Relaxed structures: Cd2SSe

Films of Cd2SSe with (11-20) faces were cut to different thicknesses. Each has the bulk's composition, and bare surfaces. Indices refer to the conventional cell of the ordered crystal (R-3m). On the cubic axes of the simpler crystal in which S and Se aren't told apart, (11-20) is of the type {110}. The in-plane lattice was held at the bulk's, and all atoms relaxed.

The (11-20) surface of Cd2SSe (R-3m), 3.9 Å film, relaxed in r2SCAN (VASP):
8
Lattice="6.8296 -0.0048 0 -2.2721 6.4407 0 0 0 14.9521" pbc="T T F"
Se -1.136 3.22 6.227
S 3.415 -0.002 6.443
Cd 1.173 1.557 6.999
Cd 3.385 4.878 6.999
Cd 4.521 1.658 7.953
Cd 0.037 4.778 7.953
S 2.279 3.218 8.509
Se 0 0 8.725

The (11-20) surface of Cd2SSe (R-3m), 5.9 Å film, relaxed in r2SCAN (VASP):
12
Lattice="6.8296 -0.0048 0 -2.2721 6.4407 0 0 0 16.9041" pbc="T T F"
Se -1.136 3.22 6.434
S 3.415 -0.002 6.558
Cd 1.24 1.592 6.613
Cd 3.317 4.844 6.613
Se 0 0 8.452
Cd 4.527 1.622 8.452
S 2.279 3.218 8.452
Cd 0.031 4.813 8.452
S 3.415 -0.002 10.346
Cd 1.24 1.592 10.291
Cd 3.317 4.844 10.291
Se -1.136 3.22 10.47

The (11-20) surface of Cd2SSe (R-3m), 7.8 Å film, relaxed in r2SCAN (VASP):
16
Lattice="6.8296 -0.0048 0 -2.2721 6.4407 0 0 0 18.8562" pbc="T T F"
Se -1.136 3.22 6.241
S 3.415 -0.002 6.465
Cd 1.198 1.597 6.779
Cd 3.359 4.839 6.779
Cd 4.526 1.647 8.088
Cd 0.032 4.789 8.088
S 2.279 3.218 8.428
Se 0 0 8.537
Se -1.136 3.22 10.319
S 3.415 -0.002 10.428
Cd 1.168 1.569 10.768
Cd 3.39 4.867 10.768
Cd 4.496 1.619 12.077
Cd 0.062 4.817 12.077
S 2.279 3.218 12.392
Se 0 0 12.616
